Relaxed structures: BaSr2CaSb2O

Films of BaSr2CaSb2O with (100) faces were cut to different thicknesses. Each has the bulk's composition, and bare surfaces. Indices refer to the conventional cell of the ordered crystal (I4mm). The in-plane lattice was held at the bulk's, and all atoms relaxed.

The (100) surface of BaSr2CaSb2O (I4mm), 4.9 Å film, relaxed in r2SCAN (VASP):
14
Lattice="17.6896 0 0 0 4.9867 0 0 0 15.4648" pbc="T T F"
Ba 9.401 2.493 5.356
Sr 4.973 0 6.137
Sb 12.609 2.493 6.238
O 4.562 2.493 6.495
Sr 14.911 0 6.995
Sb 8.137 0 7.179
Ca 2.673 2.493 7.658
Ca 11.518 0 7.806
Sb 16.982 2.493 8.286
Sr 6.066 2.493 8.47
O 13.406 0 8.97
Sb 3.764 0 9.226
Sr 13.818 2.493 9.328
Ba 0.556 0 10.109

The (100) surface of BaSr2CaSb2O (I4mm), 4.9 Å film, relaxed in PBEsol (Quantum ESPRESSO):
14
Lattice="17.4682 0 0 0 4.92 0 0 0 15.4648" pbc="T T F"
Ba 9.273 2.46 5.413
Sr 4.935 0 6.14
Sb 12.443 2.46 6.284
O 4.519 2.46 6.499
Sr 14.71 0 6.989
Sb 8.035 0 7.23
Ca 2.633 2.46 7.608
Ca 11.367 0 7.857
Sb 16.769 2.46 8.234
Sr 5.976 2.46 8.476
O 13.253 0 8.965
Sb 3.709 0 9.181
Sr 13.669 2.46 9.325
Ba 0.538 0 10.052

The (100) surface of BaSr2CaSb2O (I4mm), 7.4 Å film, relaxed in r2SCAN (VASP):
21
Lattice="17.6896 0 0 0 4.9867 0 0 0 17.9296" pbc="T T F"
Sr 14.636 0 6.209
Sr 5.267 0 6.336
Sb 17.104 2.493 6.485
O 4.747 2.493 6.571
Ba 9.165 2.493 6.72
Sb 12.355 2.493 6.654
Ca 2.529 2.493 6.972
Sb 3.195 0 8.965
Sb 7.89 0 8.965
Ca 12.252 0 8.965
O 14.574 0 8.965
Ba 17.407 0 8.965
Sr 5.525 2.493 8.965
Sr 14.726 2.493 8.965
Ca 2.529 2.493 10.958
Ba 9.165 2.493 11.209
Sb 12.355 2.493 11.275
O 4.747 2.493 11.358
Sb 17.104 2.493 11.445
Sr 5.267 0 11.593
Sr 14.636 0 11.721

The (100) surface of BaSr2CaSb2O (I4mm), 7.4 Å film, relaxed in PBEsol (Quantum ESPRESSO):
21
Lattice="17.4682 0 0 0 4.92 0 0 0 17.9296" pbc="T T F"
Sr 5.223 0 6.347
Sr 14.435 0 6.267
Sb 16.883 2.46 6.547
O 4.703 2.46 6.6
Ba 9.015 2.46 6.746
Sb 12.19 2.46 6.682
Ca 2.525 2.46 6.993
Sb 3.184 0 8.965
Sb 7.818 0 8.965
Ca 12.055 0 8.965
O 14.36 0 8.965
Ba 17.212 0 8.965
Sr 5.48 2.46 8.965
Sr 14.523 2.46 8.965
Ca 2.525 2.46 10.937
Ba 9.015 2.46 11.184
Sb 12.19 2.46 11.247
O 4.703 2.46 11.33
Sb 16.883 2.46 11.383
Sr 5.223 0 11.582
Sr 14.435 0 11.663

The (100) surface of BaSr2CaSb2O (I4mm), 9.9 Å film, relaxed in r2SCAN (VASP):
28
Lattice="17.6896 0 0 0 4.9867 0 0 0 20.3944" pbc="T T F"
Sr 5.012 0 6.183
Ba 9.261 2.493 6.323
Sr 14.811 0 6.445
O 4.546 2.493 6.38
Sb 12.434 2.493 6.76
Sb 17.066 2.493 6.963
Ca 2.443 2.493 7.164
Sb 7.886 0 8.195
Sr 5.59 2.493 8.671
Ca 12.119 0 8.862
Sb 3.256 0 9.016
Sr 14.652 2.493 9.141
O 14.432 0 9.193
Ba 17.557 0 9.36
Ba 8.712 2.493 11.034
O 5.587 2.493 11.201
Sr 5.807 0 11.253
Sb 12.101 2.493 11.378
Ca 3.275 2.493 11.532
Sr 14.435 0 11.723
Sb 16.73 2.493 12.199
Ca 11.288 0 13.23
Sb 8.221 0 13.432
Sb 3.589 0 13.634
Sr 5.966 2.493 13.949
O 13.391 0 14.014
Ba 0.416 0 14.071
Sr 13.856 2.493 14.212

The (100) surface of BaSr2CaSb2O (I4mm), 9.9 Å film, relaxed in PBEsol (Quantum ESPRESSO):
28
Lattice="17.4682 0 0 0 4.92 0 0 0 20.3944" pbc="T T F"
Sr 4.989 0 6.21
O 4.509 2.46 6.407
Ba 9.121 2.46 6.365
Sr 14.598 0 6.538
Sb 12.254 2.46 6.843
Sb 16.842 2.46 7.022
Ca 2.426 2.46 7.157
Sb 7.813 0 8.248
Sr 5.528 2.46 8.683
Ca 11.934 0 8.916
Sb 3.233 0 8.994
O 14.217 0 9.208
Sr 14.468 2.46 9.177
Ba 17.367 0 9.386
Ba 8.633 2.46 11.009
Sr 5.734 0 11.217
O 5.483 2.46 11.186
Sb 11.967 2.46 11.4
Ca 3.2 2.46 11.478
Sr 14.262 0 11.712
Sb 16.547 2.46 12.147
Ca 11.16 0 13.237
Sb 8.108 0 13.372
Sb 3.519 0 13.552
Sr 5.864 2.46 13.856
Ba 0.387 0 14.03
O 13.243 0 13.988
Sr 13.723 2.46 14.184

The (100) surface of BaSr2CaSb2O (I4mm), 12.3 Å film, relaxed in r2SCAN (VASP):
35
Lattice="17.6896 0 0 0 4.9867 0 0 0 22.8593" pbc="T T F"
Sr 14.67 0 6.139
Sr 5.149 0 6.357
Sb 17.069 2.493 6.468
O 4.673 2.493 6.564
Ba 9.128 2.493 6.638
Sb 12.306 2.493 6.604
Ca 2.476 2.493 7.1
Sb 7.94 0 8.766
Ca 12.125 0 8.8
Sr 14.679 2.493 8.849
O 14.436 0 8.874
Ba 17.493 0 8.922
Sr 5.545 2.493 8.915
Sb 3.219 0 9.06
Sr 5.577 0 11.43
Sr 14.574 0 11.43
Ca 2.788 2.493 11.43
O 5.195 2.493 11.43
Ba 8.97 2.493 11.43
Sb 12.278 2.493 11.43
Sb 17.041 2.493 11.43
Sb 3.219 0 13.799
Ba 17.493 0 13.937
Sr 5.545 2.493 13.945
O 14.436 0 13.986
Sr 14.679 2.493 14.011
Sb 7.94 0 14.094
Ca 12.125 0 14.059
Ca 2.476 2.493 15.76
Ba 9.128 2.493 16.222
O 4.673 2.493 16.295
Sb 12.306 2.493 16.255
Sb 17.069 2.493 16.392
Sr 5.149 0 16.502
Sr 14.67 0 16.72

The (100) surface of BaSr2CaSb2O (I4mm), 12.3 Å film, relaxed in PBEsol (Quantum ESPRESSO):
35
Lattice="17.4682 0 0 0 4.92 0 0 0 22.8593" pbc="T T F"
Sr 14.468 0 6.237
Sr 5.098 0 6.416
Sb 16.839 2.46 6.544
O 4.611 2.46 6.627
Ba 8.997 2.46 6.694
Sb 12.142 2.46 6.672
Ca 2.45 2.46 7.158
Sb 7.868 0 8.813
Ca 11.943 0 8.855
O 14.229 0 8.904
Sr 5.494 2.46 8.944
Sr 14.487 2.46 8.893
Ba 17.291 0 8.96
Sb 3.197 0 9.099
Sr 5.536 0 11.43
Sr 14.391 0 11.43
Ca 2.775 2.46 11.43
O 5.132 2.46 11.43
Ba 8.856 2.46 11.43
Sb 12.124 2.46 11.43
Sb 16.836 2.46 11.43
Sb 3.197 0 13.761
Ba 17.291 0 13.899
Sr 5.494 2.46 13.915
Sb 7.868 0 14.046
Ca 11.943 0 14.004
O 14.229 0 13.955
Sr 14.487 2.46 13.966
Ca 2.45 2.46 15.702
O 4.611 2.46 16.232
Ba 8.997 2.46 16.165
Sb 12.142 2.46 16.187
Sb 16.839 2.46 16.316
Sr 5.098 0 16.443
Sr 14.468 0 16.623
